Relaxed structures: SnSi5

A uniaxial stress strained SnSi5 along [110]. Positive strain is tensile. The atoms and the rest of the lattice relaxed, so that the only stress is the imposed one.

SnSi5 (I-4m2), relaxed in r2SCAN (VASP):
{"group": "I-4m2", "cell": {"a": 3.97, "c": 16.94}, "sites": [["Si", "2b", 0, 0, 0.5], ["Si", "4e", 0, 0, 0.1556], ["Si", "4f", 0, 0.5, 0.5784], ["Sn", "2c", 0, 0.5, 0.25]]}

SnSi5 (I-4m2), +1.2% uniaxial strain along [110], relaxed in r2SCAN (VASP):
{"group": "F222", "cell": {"a": 5.596, "b": 5.683, "c": 16.886}, "sites": [["Si", "4b", 0, 0, 0.5], ["Si", "8g", 0, 0, 0.1556], ["Si", "8h", 0.25, 0.25, 0.0784], ["Sn", "4d", 0.25, 0.25, 0.75]]}

SnSi5 (I-4m2), +1.2% uniaxial strain along [110], relaxed in PBEsol (VASP):
{"group": "F222", "cell": {"a": 5.589, "b": 5.677, "c": 16.832}, "sites": [["Si", "4b", 0, 0, 0.5], ["Si", "8g", 0, 0, 0.1556], ["Si", "8h", 0.25, 0.25, 0.0783], ["Sn", "4d", 0.25, 0.25, 0.75]]}

SnSi5 (I-4m2), +2.4% uniaxial strain along [110], relaxed in r2SCAN (VASP):
{"group": "F222", "cell": {"a": 5.578, "b": 5.75, "c": 16.834}, "sites": [["Si", "4b", 0, 0, 0.5], ["Si", "8g", 0, 0, 0.1556], ["Si", "8h", 0.25, 0.25, 0.0784], ["Sn", "4d", 0.25, 0.25, 0.75]]}

SnSi5 (I-4m2), +2.4% uniaxial strain along [110], relaxed in PBEsol (VASP):
{"group": "F222", "cell": {"a": 5.57, "b": 5.744, "c": 16.777}, "sites": [["Si", "4b", 0, 0, 0.5], ["Si", "8g", 0, 0, 0.1556], ["Si", "8h", 0.25, 0.25, 0.0783], ["Sn", "4d", 0.25, 0.25, 0.75]]}

SnSi5 (I-4m2), +3.6% uniaxial strain along [110], relaxed in r2SCAN (VASP):
{"group": "F222", "cell": {"a": 5.562, "b": 5.817, "c": 16.785}, "sites": [["Si", "4b", 0, 0, 0.5], ["Si", "8g", 0, 0, 0.1556], ["Si", "8h", 0.25, 0.25, 0.0784], ["Sn", "4d", 0.25, 0.25, 0.75]]}

SnSi5 (I-4m2), +3.6% uniaxial strain along [110], relaxed in PBEsol (VASP):
{"group": "F222", "cell": {"a": 5.552, "b": 5.811, "c": 16.718}, "sites": [["Si", "4b", 0, 0, 0.5], ["Si", "8g", 0, 0, 0.1555], ["Si", "8h", 0.25, 0.25, 0.0782], ["Sn", "4d", 0.25, 0.25, 0.75]]}

SnSi5 (I-4m2), +3.6% uniaxial strain along [110], other dimensions held, relaxed in r2SCAN (VASP):
{"group": "F222", "cell": {"a": 5.615, "b": 5.817, "c": 16.939}, "sites": [["Si", "4b", 0, 0, 0.5], ["Si", "8g", 0, 0, 0.1558], ["Si", "8h", 0.25, 0.25, 0.0784], ["Sn", "4d", 0.25, 0.25, 0.75]]}

SnSi5 (I-4m2), +3.6% uniaxial strain along [110], other dimensions held, relaxed in PBEsol (VASP):
{"group": "F222", "cell": {"a": 5.609, "b": 5.811, "c": 16.89}, "sites": [["Si", "4b", 0, 0, 0.5], ["Si", "8g", 0, 0, 0.1557], ["Si", "8h", 0.25, 0.25, 0.0783], ["Sn", "4d", 0.25, 0.25, 0.75]]}
